Crystal record: ErMnGe3 (P63/mmc)

The starting structure is that of LaTiGe3 (P63/mmc), with La replaced by Er, and Ti replaced by Mn.

Method
VASP relaxed the atoms and the lattice in PBE, with PBE PAW potentials (Mn_pv, Ge_d, Er_3), a 520 eV cutoff, Gaussian smearing of 0.1 eV and 5×5×5 k-points along the computed cell's own vectors. The spins are collinear and spin–orbit coupling is left out, so no moment has an orbital part. An atom's moment is the part within a sphere round it, so the atoms' moments needn't add up to the cell's. In a test, such moments on V to Ni lay typically 0.2 to 0.4 μB from measured ordered moments. In a test, a search of spin orders like the one below ended with antiparallel spins for three in four known antiferromagnets, and with parallel ones for seven in eight ferromagnets.

Computing times, on virtual CPUs of a shared Intel Xeon server
Method | k-points | Work | Runs | Total CPU time
PBE (VASP) | 5×5×5 | 1 cell of 10 atoms, relaxed | 6 | 7.7 h
A total includes any relaxation, mostly from another method's geometry, and further runs for band edges, spin states, other properties or references, whose cells and meshes can differ.

The 4f electrons of Er are frozen in the core, as in Er³⁺, so no computed moment includes theirs. By Hund's rules the free ion has 9 μB, from spin and orbit together, and a crystal's field can lower that. The PBE formation energy is against the pure elements, each relaxed by the same method, and has no fitted corrections. In a test on known compounds, such values lay typically 0.05 eV per atom from measured enthalpies, and over 0.18 in one case of ten. It doesn't show whether the crystal is stable against other compounds.

Structure
The crystal is hexagonal (P63/mmc). Its 10-atom cell in JSON:
{"lattice_angstrom": [[6.0959, 0.0, 0.0], [-3.0479, 5.2792, 0.0], [0.0, 0.0, 5.5585]], "species": ["Mn", "Mn", "Ge", "Ge", "Ge", "Ge", "Ge", "Ge", "Er", "Er"], "fractional": [[0.0, 0.0, 0.5], [0.0, 0.0, 0.0], [0.1926, 0.8074, 0.25], [0.8074, 0.6149, 0.75], [0.1926, 0.3851, 0.25], [0.8074, 0.1926, 0.75], [0.3851, 0.1926, 0.75], [0.6149, 0.8074, 0.25], [0.6667, 0.3333, 0.25], [0.3333, 0.6667, 0.75]]}

Spin moments in μB, without the 4f electrons of Er, in the same order of atoms:
PBE: 2.07 2.07 −0.05 −0.05 −0.05 −0.05 −0.05 −0.05 −0.06 −0.06

Results
Property | Method and value
Net spin moment of the 10-atom cell, without the 4f electrons of Er | PBE gives 3.58 μB
Formation energy | PBE gives −0.323 eV/atom
Volume | PBE gives 17.89 Å³ per atom

In PBE the state given has parallel spins, and no gap or one of under 0.1 eV. Its spins started with sizes of 4 μB on Mn. The crystal was first relaxed from a start with parallel spins, and two other patterns of signs were then tried at that geometry. The first state is the one given. The nearest other had antiparallel spins that cancel, and lay 25 meV per atom of Mn above it. An order that wasn't tried may lie lower. The relaxation kept the symmetry of the atoms and their starting spins. Any distortions of under 0.02 Å were then averaged out.